Trigonal SrMgCu2 from first principles

This crystal was derived from SrMgZn2 (R3m) by replacing Zn by Cu.

How was it computed?
The geometry is from r2SCAN (500 eV cutoff) under symmetry constraints. Values from PBEsol follow a separate relaxation.

Computing times, on virtual CPUs of a shared Intel Xeon server
Method | k-points | One run
r2SCAN | 10×10×10 | 2.1 min on 1 CPU
PBEsol | 10×10×10 | 75 s on 1 CPU
r2SCAN+D3(BJ) | 10×10×10 | 72 s on 1 CPU
HSE06 | 8×8×8 | 98 s on 6 CPUs
HSEsol | 8×8×8 | 87 s on 6 CPUs
One run is the wall time to compute the 4-atom cell from scratch, at fixed geometry with those k-points, plus any analysis of its bands, orbitals and charges, which differs between methods.

The plasma energy is the unscreened one, from the bands' slopes on the Fermi surface, which was sampled on a fine grid of its own, and not on the k-mesh. It is not the plasmon's energy, which is shifted by transitions between bands. Among metals that have been measured, Drude fits to optical data mostly come within 10% of such values for simple and noble metals. They are up to about 40% lower for transition metals and their compounds, and lower still for strongly correlated ones. The mean over directions is a root mean square, and can be far from the value in any one direction: here the values in the basal plane and along c differ by a factor of up to 1.5. The resistivity is only the part that phonons cause in a perfect, ordered crystal, by the Boltzmann equation with harmonic phonons and no thermal expansion. In tests, half of 74 compounds measured 1.1 to 2 times r2SCAN's value, or 1.2 to 2.1 times PBEsol's, in part from their defects. A quarter measured more, carbides often several times as much, and a few about a third less than was computed. The mean over directions is the inverse of the mean conductivity, and is near a polycrystal's value.

What does the calculation predict?
Property | Method and value
Formation energy (eV/atom) | r2SCAN gives −0.006, PBEsol gives −0.002
Volume per atom (Å³) | r2SCAN gives 23.35, PBEsol gives 22.72
Resistivity from phonons at 300 K (mean over directions), in μΩ cm | r2SCAN gives 13.8, PBEsol gives 13.3
Drude plasma energy (mean over directions), in eV | r2SCAN gives 5.19, PBEsol gives 5.07

It has no band gap in r2SCAN. It has none in HSE06 or HSEsol either.

What is known of its stability?
At 0 K, r2SCAN finds no imaginary vibration in a supercell of 256 atoms.

Where are the atoms?
data_SrMgCu2
_symmetry_space_group_name_H-M 'R3m'
_symmetry_Int_Tables_number 160
_cell_length_a 4.299
_cell_length_b 4.299
_cell_length_c 17.509
_cell_angle_alpha 90
_cell_angle_beta 90
_cell_angle_gamma 120
loop_
_atom_site_label
_atom_site_fract_x
_atom_site_fract_y
_atom_site_fract_z
Mg1 0 0 0.1888
Cu1 0 0 0.4631
Cu2 0 0 0.7972
Sr1 0 0 0.0043